Relaxed structures: Ta3Fe

In Ta3Fe, one Ta atom in 24 (next to 4 Fe and 4 Ta) was replaced by V or Mn. All runs used one cell of 32 atoms, in which the atoms and the lattice relaxed.

V substituting for Ta (next to 4 Fe and 4 Ta) in Ta3Fe (Fm-3m), 1 in 24, relaxed in PBEsol (Quantum ESPRESSO):
{"group": "F-43m", "cell": {"a": 12.544}, "sites": [["Fe", "16e", 0.1242, 0.1242, 0.1242], ["Fe", "16e", 0.1255, 0.1255, 0.6255], ["Ta", "4b", 0, 0, 0.5], ["Ta", "4c", 0.25, 0.25, 0.25], ["Ta", "4d", 0.25, 0.25, 0.75], ["Ta", "16e", 0.1229, 0.1229, 0.8771], ["Ta", "16e", 0.1249, 0.1249, 0.3751], ["Ta", "24f", 0, 0, 0.2491], ["Ta", "24g", 0.0005, 0.25, 0.75], ["V", "4a", 0, 0, 0]]}
